Relaxed structures: Cs3NbO4

Biaxial strain was applied to Cs3NbO4 in the (001) plane. Positive strain is tensile. Indices refer to the conventional cell of the ordered crystal (Imm2). The atoms and the rest of the lattice relaxed, so that the only stress is the imposed one.

Cs3NbO4 (Imm2), unstable to distortion according to a learned potential, relaxed in vdW-DF (SIESTA):
{"group": "Imm2", "cell": {"a": 6.718, "b": 9.336, "c": 7.036}, "sites": [["Cs", "2a", 0, 0, 0.9843], ["Cs", "4d", 0, 0.2378, 0.4876], ["Nb", "2b", 0, 0.5, 0.9472], ["O", "4c", 0.2284, 0.5, 0.7922], ["O", "4d", 0, 0.332, 0.0966]]}

Cs3NbO4 (Imm2), -1.5% biaxial strain in the (001) plane, relaxed in HSE06 (VASP):
{"group": "Imm2", "cell": {"a": 6.556, "b": 9.024, "c": 7.137}, "sites": [["Cs", "2a", 0, 0, 0.9982], ["Cs", "4d", 0, 0.2383, 0.4756], ["Nb", "2b", 0, 0.5, 0.9482], ["O", "4c", 0.2297, 0.5, 0.7998], ["O", "4d", 0, 0.3309, 0.0934]]}

Cs3NbO4 (Imm2), -1.5% biaxial strain in the (001) plane, relaxed in PBEsol (VASP):
{"group": "Imm2", "cell": {"a": 6.434, "b": 8.864, "c": 6.999}, "sites": [["Cs", "2a", 0, 0, 0.9886], ["Cs", "4d", 0, 0.2388, 0.4814], ["Nb", "2b", 0, 0.5, 0.948], ["O", "4c", 0.2349, 0.5, 0.796], ["O", "4d", 0, 0.3268, 0.0964]]}

Cs3NbO4 (Imm2), -1.5% biaxial strain in the (001) plane, relaxed in r2SCAN (VASP):
{"group": "Imm2", "cell": {"a": 6.499, "b": 8.955, "c": 7.041}, "sites": [["Cs", "2a", 0, 0, 0.9863], ["Cs", "4d", 0, 0.2401, 0.4842], ["Nb", "2b", 0, 0.5, 0.9476], ["O", "4c", 0.2322, 0.5, 0.7956], ["O", "4d", 0, 0.3283, 0.0954]]}

Cs3NbO4 (Imm2), -1.5% biaxial strain in the (001) plane, relaxed in vdW-DF (SIESTA):
{"group": "Imm2", "cell": {"a": 6.618, "b": 9.195, "c": 7.104}, "sites": [["Cs", "2a", 0, 0, 0.983], ["Cs", "4d", 0, 0.2393, 0.4869], ["Nb", "2b", 0, 0.5, 0.9475], ["O", "4c", 0.231, 0.5, 0.7936], ["O", "4d", 0, 0.33, 0.0963]]}

Cs3NbO4 (Imm2), -0.75% biaxial strain in the (001) plane, relaxed in HSE06 (VASP):
{"group": "Imm2", "cell": {"a": 6.606, "b": 9.092, "c": 7.104}, "sites": [["Cs", "2a", 0, 0, 0.9988], ["Cs", "4d", 0, 0.2371, 0.4758], ["Nb", "2b", 0, 0.5, 0.9481], ["O", "4c", 0.2284, 0.5, 0.7992], ["O", "4d", 0, 0.332, 0.0936]]}

Cs3NbO4 (Imm2), -0.75% biaxial strain in the (001) plane, relaxed in PBEsol (VASP):
{"group": "Imm2", "cell": {"a": 6.483, "b": 8.931, "c": 6.972}, "sites": [["Cs", "2a", 0, 0, 0.9896], ["Cs", "4d", 0, 0.2374, 0.4813], ["Nb", "2b", 0, 0.5, 0.9479], ["O", "4c", 0.2336, 0.5, 0.7956], ["O", "4d", 0, 0.3278, 0.0965]]}

Cs3NbO4 (Imm2), -0.75% biaxial strain in the (001) plane, relaxed in r2SCAN (VASP):
{"group": "Imm2", "cell": {"a": 6.548, "b": 9.023, "c": 7.014}, "sites": [["Cs", "2a", 0, 0, 0.9874], ["Cs", "4d", 0, 0.2389, 0.4842], ["Nb", "2b", 0, 0.5, 0.9475], ["O", "4c", 0.2309, 0.5, 0.7952], ["O", "4d", 0, 0.3293, 0.0954]]}

Cs3NbO4 (Imm2), -0.75% biaxial strain in the (001) plane, relaxed in vdW-DF (SIESTA):
{"group": "Imm2", "cell": {"a": 6.668, "b": 9.265, "c": 7.07}, "sites": [["Cs", "2a", 0, 0, 0.9837], ["Cs", "4d", 0, 0.2386, 0.4872], ["Nb", "2b", 0, 0.5, 0.9474], ["O", "4c", 0.2297, 0.5, 0.7929], ["O", "4d", 0, 0.331, 0.0965]]}

Cs3NbO4 (Imm2), +0.75% biaxial strain in the (001) plane, relaxed in HSE06 (VASP):
{"group": "Imm2", "cell": {"a": 6.706, "b": 9.23, "c": 7.034}, "sites": [["Cs", "2a", 0, 0, 0.9998], ["Cs", "4d", 0, 0.2351, 0.4763], ["Nb", "2b", 0, 0.5, 0.9478], ["O", "4c", 0.2257, 0.5, 0.7978], ["O", "4d", 0, 0.3341, 0.0942]]}

Cs3NbO4 (Imm2), +0.75% biaxial strain in the (001) plane, relaxed in PBEsol (VASP):
{"group": "Imm2", "cell": {"a": 6.581, "b": 9.066, "c": 6.913}, "sites": [["Cs", "2a", 0, 0, 0.9913], ["Cs", "4d", 0, 0.2349, 0.4812], ["Nb", "2b", 0, 0.5, 0.9477], ["O", "4c", 0.231, 0.5, 0.7947], ["O", "4d", 0, 0.3299, 0.0967]]}

Cs3NbO4 (Imm2), +0.75% biaxial strain in the (001) plane, relaxed in r2SCAN (VASP):
{"group": "Imm2", "cell": {"a": 6.647, "b": 9.159, "c": 6.953}, "sites": [["Cs", "2a", 0, 0, 0.9891], ["Cs", "4d", 0, 0.2367, 0.4843], ["Nb", "2b", 0, 0.5, 0.9471], ["O", "4c", 0.2283, 0.5, 0.7941], ["O", "4d", 0, 0.3314, 0.0956]]}

Cs3NbO4 (Imm2), +0.75% biaxial strain in the (001) plane, relaxed in vdW-DF (SIESTA):
{"group": "Imm2", "cell": {"a": 6.769, "b": 9.405, "c": 7.002}, "sites": [["Cs", "2a", 0, 0, 0.9849], ["Cs", "4d", 0, 0.2372, 0.488], ["Nb", "2b", 0, 0.5, 0.947], ["O", "4c", 0.2271, 0.5, 0.7914], ["O", "4d", 0, 0.333, 0.0968]]}

Cs3NbO4 (Imm2), +1.5% biaxial strain in the (001) plane, relaxed in HSE06 (VASP):
{"group": "Imm2", "cell": {"a": 6.756, "b": 9.298, "c": 6.996}, "sites": [["Cs", "2a", 0, 0, 0.0002], ["Cs", "4d", 0, 0.2344, 0.4767], ["Nb", "2b", 0, 0.5, 0.9476], ["O", "4c", 0.2244, 0.5, 0.797], ["O", "4d", 0, 0.3352, 0.0946]]}

Cs3NbO4 (Imm2), +1.5% biaxial strain in the (001) plane, relaxed in PBEsol (VASP):
{"group": "Imm2", "cell": {"a": 6.63, "b": 9.134, "c": 6.882}, "sites": [["Cs", "2a", 0, 0, 0.992], ["Cs", "4d", 0, 0.2338, 0.4813], ["Nb", "2b", 0, 0.5, 0.9475], ["O", "4c", 0.2298, 0.5, 0.7941], ["O", "4d", 0, 0.3309, 0.0969]]}

Cs3NbO4 (Imm2), +1.5% biaxial strain in the (001) plane, relaxed in r2SCAN (VASP):
{"group": "Imm2", "cell": {"a": 6.697, "b": 9.228, "c": 6.921}, "sites": [["Cs", "2a", 0, 0, 0.9899], ["Cs", "4d", 0, 0.2357, 0.4845], ["Nb", "2b", 0, 0.5, 0.947], ["O", "4c", 0.227, 0.5, 0.7934], ["O", "4d", 0, 0.3324, 0.0957]]}

Cs3NbO4 (Imm2), +1.5% biaxial strain in the (001) plane, relaxed in vdW-DF (SIESTA):
{"group": "Imm2", "cell": {"a": 6.819, "b": 9.475, "c": 6.967}, "sites": [["Cs", "2a", 0, 0, 0.9855], ["Cs", "4d", 0, 0.2368, 0.4885], ["Nb", "2b", 0, 0.5, 0.9468], ["O", "4c", 0.2257, 0.5, 0.7905], ["O", "4d", 0, 0.3341, 0.097]]}

Cs3NbO4 (Imm2), +1.5% biaxial strain in the (001) plane, other dimensions held, relaxed in HSE06 (VASP):
{"group": "Imm2", "cell": {"a": 6.756, "b": 9.298, "c": 7.068}, "sites": [["Cs", "2a", 0, 0, 0.0036], ["Cs", "4d", 0, 0.2343, 0.4739], ["Nb", "2b", 0, 0.5, 0.9479], ["O", "4c", 0.2245, 0.5, 0.7988], ["O", "4d", 0, 0.3353, 0.0936]]}

Cs3NbO4 (Imm2), +1.5% biaxial strain in the (001) plane, other dimensions held, relaxed in PBEsol (VASP):
{"group": "Imm2", "cell": {"a": 6.63, "b": 9.134, "c": 6.942}, "sites": [["Cs", "2a", 0, 0, 0.9949], ["Cs", "4d", 0, 0.2339, 0.4788], ["Nb", "2b", 0, 0.5, 0.9478], ["O", "4c", 0.2299, 0.5, 0.7957], ["O", "4d", 0, 0.331, 0.0962]]}

Cs3NbO4 (Imm2), +1.5% biaxial strain in the (001) plane, other dimensions held, relaxed in r2SCAN (VASP):
{"group": "Imm2", "cell": {"a": 6.697, "b": 9.228, "c": 6.982}, "sites": [["Cs", "2a", 0, 0, 0.9926], ["Cs", "4d", 0, 0.2358, 0.4822], ["Nb", "2b", 0, 0.5, 0.9472], ["O", "4c", 0.2271, 0.5, 0.795], ["O", "4d", 0, 0.3325, 0.0951]]}

Cs3NbO4 (Imm2), +1.5% biaxial strain in the (001) plane, other dimensions held, relaxed in vdW-DF (SIESTA):
{"group": "Imm2", "cell": {"a": 6.819, "b": 9.475, "c": 7.036}, "sites": [["Cs", "2a", 0, 0, 0.9882], ["Cs", "4d", 0, 0.2368, 0.4862], ["Nb", "2b", 0, 0.5, 0.947], ["O", "4c", 0.2258, 0.5, 0.7921], ["O", "4d", 0, 0.3342, 0.0962]]}
